Relaxed structures: Sb13SeTe21

A second Se atom was put on Sb sites at different distances from the first, in Se-doped Sb2Te3. All runs used one cell of 35 atoms, in which the atoms and the lattice relaxed.

Sb13SeTe21 (R3), spin-polarized, relaxed in rVV10:
{"group": "R3", "cell": {"a": 11.647, "c": 30.298}, "sites": [["Sb", "3a", 0, 0, 0.1713], ["Sb", "9b", 0.0443, 0.8067, 0.8368], ["Sb", "9b", 0.0508, 0.8124, 0.6357], ["Sb", "9b", 0.1298, 0.4258, 0.1736], ["Sb", "9b", 0.1413, 0.4295, 0.9689], ["Se", "3a", 0, 0, 0.9945], ["Te", "3a", 0, 0, 0.3589], ["Te", "3a", 0, 0, 0.5712], ["Te", "3a", 0, 0, 0.7808], ["Te", "9b", 0.0455, 0.8078, 0.4478], ["Te", "9b", 0.0486, 0.8107, 0.237], ["Te", "9b", 0.0494, 0.8024, 0.0294], ["Te", "9b", 0.1428, 0.427, 0.7817], ["Te", "9b", 0.1432, 0.4289, 0.3591], ["Te", "9b", 0.1459, 0.432, 0.571]]}

Sb12Se2Te21 (P1), close pair, relaxed in rVV10:
35
Lattice="2.2436 11.5552 0.0182 -8.7677 7.6639 0.0209 4.4096 5.1654 9.9348" pbc="T T T"
Te 2.179 11.51 0.039
Te -4.321 15.346 0.037
Te -2.11 11.511 0.078
Sb -2.108 6.401 1.938
Sb -4.35 17.987 1.89
Sb 0.017 2.534 1.97
Sb -4.34 10.334 1.953
Sb -6.503 14.007 2.004
Se 0.084 9.995 2.271
Se -1.88 14.348 2.405
Te -0.006 5.118 3.649
Te 2.148 8.923 3.67
Te -2.087 8.962 3.684
Te -4.385 20.467 3.679
Te -4.51 12.691 3.775
Te -0.04 13.081 3.753
Te -2.097 16.811 3.755
Te 2.177 3.827 6.225
Te -2.168 11.555 6.237
Te 2.146 11.62 6.224
Te -4.419 15.355 6.178
Te -2.019 19.285 6.171
Te 0.02 7.685 6.27
Te 0.015 15.445 6.302
Sb 2.228 6.424 7.857
Sb 0.033 10.307 7.942
Sb 4.302 10.36 7.959
Sb -2.221 14.081 7.991
Sb 2.269 14.277 8.049
Sb 0.124 17.955 8.034
Sb -2.012 21.747 8.015
Te 2.285 9.06 9.832
Te 4.447 12.769 9.832
Te -0.04 12.822 9.921
Te -2.149 16.656 9.919

Sb12Se2Te21 (R3), middle pair, relaxed in rVV10:
{"group": "R3", "cell": {"a": 11.712, "c": 29.365}, "sites": [["Sb", "9b", 0.0426, 0.24, 0.7792], ["Sb", "9b", 0.0463, 0.2391, 0.9807], ["Sb", "9b", 0.1359, 0.7092, 0.3161], ["Sb", "9b", 0.1406, 0.713, 0.1145], ["Se", "3a", 0, 0, 0.1239], ["Se", "3a", 0, 0, 0.3048], ["Te", "3a", 0, 0, 0.5049], ["Te", "3a", 0, 0, 0.7143], ["Te", "3a", 0, 0, 0.9237], ["Te", "9b", 0.0411, 0.2385, 0.5885], ["Te", "9b", 0.0472, 0.2399, 0.1726], ["Te", "9b", 0.0502, 0.2365, 0.3795], ["Te", "9b", 0.1359, 0.7077, 0.5067], ["Te", "9b", 0.1406, 0.7138, 0.9226], ["Te", "9b", 0.147, 0.7168, 0.7157]]}

Sb12Se2Te21 (P1), far pair, relaxed in rVV10:
35
Lattice="2.2429 11.5065 0.0514 -8.7632 7.6305 0.033 4.4172 5.1714 9.9883" pbc="T T T"
Te -8.747 7.628 0.036
Te -4.393 7.627 0.079
Te -2.154 11.489 0.051
Te -4.314 15.262 0.123
Sb 0.003 2.585 1.902
Sb 0.063 10.095 2.013
Sb -6.584 14.098 2.014
Sb -2.214 6.331 2.111
Sb -4.416 10.18 2.072
Se -2.037 13.615 2.09
Sb -4.185 17.867 2.066
Te -0.016 5.085 3.703
Te -2.164 8.936 3.737
Te -0.044 12.755 3.654
Te 2.218 8.918 3.753
Te -2.086 16.618 3.827
Te -4.36 20.419 3.775
Te -4.5 12.653 3.926
Te 2.367 3.99 6.112
Te 0.031 7.707 6.302
Te 2.196 11.532 6.264
Te -2.116 11.558 6.336
Te -4.294 15.361 6.348
Te -2.108 19.231 6.336
Te 0.154 15.396 6.435
Sb 0.081 10.312 7.929
Sb 2.283 6.464 7.967
Sb 4.295 10.283 8.024
Se 2.147 14.535 8
Sb -2.136 14.058 8.136
Sb 0.047 18.055 8.077
Sb -2.069 21.682 8.108
Te 2.26 9.016 9.96
Te 4.424 12.888 9.967
Te -2.149 16.646 10.036
